Crystal record: TiFe6Si6 (P6/mmm)

This crystal was modelled from HfFe6Si6 (P6/mmm; itself made from HfFe6Ge6 by substitution) by replacing Hf by Ti.

How was it computed?
The geometry is from PBE (GPAW, 550 eV cutoff) under symmetry constraints. Single-point runs followed with r2SCAN (VASP). Values from the machine-learned potential PET-OMat-S follow a separate relaxation.

Computing times, on virtual CPUs of a shared server
Method | k-points | One run
PBE (GPAW) | 7×7×4 | 2.1 min on 8 CPUs
r2SCAN (VASP) | 7×7×4 | not given
PET-OMat-S | n/a | under 1 s on 1 CPU
One run is the wall time to compute the 13-atom cell from scratch, at fixed geometry with those k-points, plus any analysis of its bands, orbitals and charges, which differs between methods.

The density of states is a broadened average over interpolated bands, and can be 20% or more from the value at the Fermi level itself. Bulk TiFe6Si6 was computed with parallel spins. At its relaxed geometry under PBE, one antiparallel start ends within 15 meV per magnetic atom, so the true order is left open.

What does the calculation predict?
Property | PBE | PET-OMat-S | r2SCAN
Formation energy (eV/atom) | −0.454 | −0.463 | n/a
Spin moment per atom (μB) | 0.59 | n/a | 0.97
Volume per atom (Å³) | 12.14 | 12.05 | n/a
Bulk modulus (GPa) | n/a | 178 | n/a
Density of states within 0.4 eV of E_F (states/eV per atom) | 0.83 | n/a | 0.52

It has no band gap in PBE, and the states at the Fermi level are mainly Fe d.

What is known of its stability?
At 0 K, PET-OMat-S finds no imaginary vibration in a supercell of 52 atoms.

Where are the atoms?
data_TiFe6Si6
_symmetry_space_group_name_H-M 'P6/mmm'
_symmetry_Int_Tables_number 191
_cell_length_a 4.859
_cell_length_b 4.859
_cell_length_c 7.717
_cell_angle_alpha 90
_cell_angle_beta 90
_cell_angle_gamma 120
loop_
_atom_site_label
_atom_site_fract_x
_atom_site_fract_y
_atom_site_fract_z
Si1 0 0 0.3422
Si2 0.3333 0.6667 0
Si3 0.3333 0.6667 0.5
Fe1 0 0.5 0.249
Ti1 0 0 0